Relaxed structures: NbRu3

The amount of Zr in NbRu3 was varied, by putting it in place of one Nb atom in cells of 36 and 16 atoms. In each cell the atoms and the lattice relaxed.

NbRu3 (Pm-3m), relaxed in r2SCAN+D3(BJ)-ATM (our DFT code):
{"group": "Pm-3m", "cell": {"a": 3.864}, "sites": [["Nb", "1a", 0, 0, 0], ["Ru", "3c", 0, 0.5, 0.5]]}

NbRu3 (Pm-3m), relaxed in HSE12 (our DFT code):
{"group": "Pm-3m", "cell": {"a": 3.841}, "sites": [["Nb", "1a", 0, 0, 0], ["Ru", "3c", 0, 0.5, 0.5]]}

Zr substituting for Nb in NbRu3 (Pm-3m), 11.1% Zr, relaxed in r2SCAN (our DFT code):
{"group": "R-3", "cell": {"a": 9.503, "c": 20.148}, "sites": [["Nb", "6c", 0, 0, 0.3339], ["Nb", "18f", 0.0001, 0.3315, 0.8891], ["Ru", "9e", 0, 0.5, 0], ["Ru", "18f", 0.0002, 0.8303, 0.8869], ["Ru", "18f", 0.0008, 0.8338, 0.2224], ["Ru", "18f", 0.0011, 0.1672, 0.4447], ["Ru", "18f", 0.0053, 0.5031, 0.3332], ["Zr", "3a", 0, 0, 0]]}

Zr substituting for Nb in NbRu3 (Pm-3m), 11.1% Zr, relaxed in PBEsol (our DFT code):
{"group": "R-3", "cell": {"a": 9.452, "c": 20.042}, "sites": [["Nb", "6c", 0, 0, 0.3338], ["Nb", "18f", 0.0001, 0.3317, 0.8891], ["Ru", "9e", 0, 0.5, 0], ["Ru", "18f", 0.0002, 0.8305, 0.8871], ["Ru", "18f", 0.0007, 0.8337, 0.2224], ["Ru", "18f", 0.0009, 0.1671, 0.4447], ["Ru", "18f", 0.005, 0.5029, 0.3333], ["Zr", "3a", 0, 0, 0]]}

Zr substituting for Nb in NbRu3 (Pm-3m), 11.1% Zr, relaxed in r2SCAN+D3(BJ)-ATM (our DFT code):
{"group": "R-3", "cell": {"a": 9.484, "c": 20.109}, "sites": [["Nb", "6c", 0, 0, 0.3339], ["Nb", "18f", 0, 0.3315, 0.8891], ["Ru", "9e", 0, 0.5, 0], ["Ru", "18f", 0.0002, 0.8304, 0.887], ["Ru", "18f", 0.0009, 0.8338, 0.2224], ["Ru", "18f", 0.0011, 0.1672, 0.4447], ["Ru", "18f", 0.0051, 0.503, 0.3332], ["Zr", "3a", 0, 0, 0]]}

Zr substituting for Nb in NbRu3 (Pm-3m), 11.1% Zr, relaxed in HSE12 (our DFT code):
{"group": "R-3", "cell": {"a": 9.429, "c": 19.989}, "sites": [["Nb", "6c", 0, 0, 0.3345], ["Nb", "18f", 0.0006, 0.6699, 0.1109], ["Ru", "9e", 0, 0.5, 0], ["Ru", "18f", 0.0007, 0.8304, 0.8866], ["Ru", "18f", 0.0012, 0.8342, 0.2227], ["Ru", "18f", 0.0018, 0.1677, 0.4448], ["Ru", "18f", 0.0056, 0.5035, 0.3332], ["Zr", "3a", 0, 0, 0]]}

Zr substituting for Nb in NbRu3 (Pm-3m), 11.1% Zr, relaxed in HSE06 (our DFT code):
{"group": "R-3", "cell": {"a": 9.445, "c": 20.022}, "sites": [["Nb", "6c", 0, 0, 0.3342], ["Nb", "18f", 0.0002, 0.6692, 0.1109], ["Ru", "9e", 0, 0.5, 0], ["Ru", "18f", 0.0005, 0.8303, 0.8868], ["Ru", "18f", 0.001, 0.8339, 0.2226], ["Ru", "18f", 0.0014, 0.1674, 0.4447], ["Ru", "18f", 0.0055, 0.5034, 0.3333], ["Zr", "3a", 0, 0, 0]]}

Zr substituting for Nb in NbRu3 (Pm-3m), 25% Zr, relaxed in r2SCAN (our DFT code):
{"group": "Im-3m", "cell": {"a": 7.781}, "sites": [["Nb", "6b", 0, 0, 0.5], ["Ru", "24h", 0, 0.2553, 0.2553], ["Zr", "2a", 0, 0, 0]]}

Zr substituting for Nb in NbRu3 (Pm-3m), 25% Zr, relaxed in PBEsol (our DFT code):
{"group": "Im-3m", "cell": {"a": 7.737}, "sites": [["Nb", "6b", 0, 0, 0.5], ["Ru", "24h", 0, 0.2548, 0.2548], ["Zr", "2a", 0, 0, 0]]}

Zr substituting for Nb in NbRu3 (Pm-3m), 25% Zr, relaxed in LDA (Quantum ESPRESSO):
{"group": "Im-3m", "cell": {"a": 7.688}, "sites": [["Nb", "6b", 0, 0, 0.5], ["Ru", "24h", 0, 0.2546, 0.2546], ["Zr", "2a", 0, 0, 0]]}

Zr substituting for Nb in NbRu3 (Pm-3m), 25% Zr, relaxed in r2SCAN+D3(BJ)-ATM (our DFT code):
{"group": "Im-3m", "cell": {"a": 7.765}, "sites": [["Nb", "6b", 0, 0, 0.5], ["Ru", "24h", 0, 0.2551, 0.2551], ["Zr", "2a", 0, 0, 0]]}

Zr substituting for Nb in NbRu3 (Pm-3m), 25% Zr, relaxed in HSE12 (our DFT code):
{"group": "Im-3m", "cell": {"a": 7.721}, "sites": [["Nb", "6b", 0, 0, 0.5], ["Ru", "24h", 0, 0.2555, 0.2555], ["Zr", "2a", 0, 0, 0]]}

Zr substituting for Nb in NbRu3 (Pm-3m), 25% Zr, relaxed in HSE06 (our DFT code):
{"group": "Im-3m", "cell": {"a": 7.734}, "sites": [["Nb", "6b", 0, 0, 0.5], ["Ru", "24h", 0, 0.2557, 0.2557], ["Zr", "2a", 0, 0, 0]]}
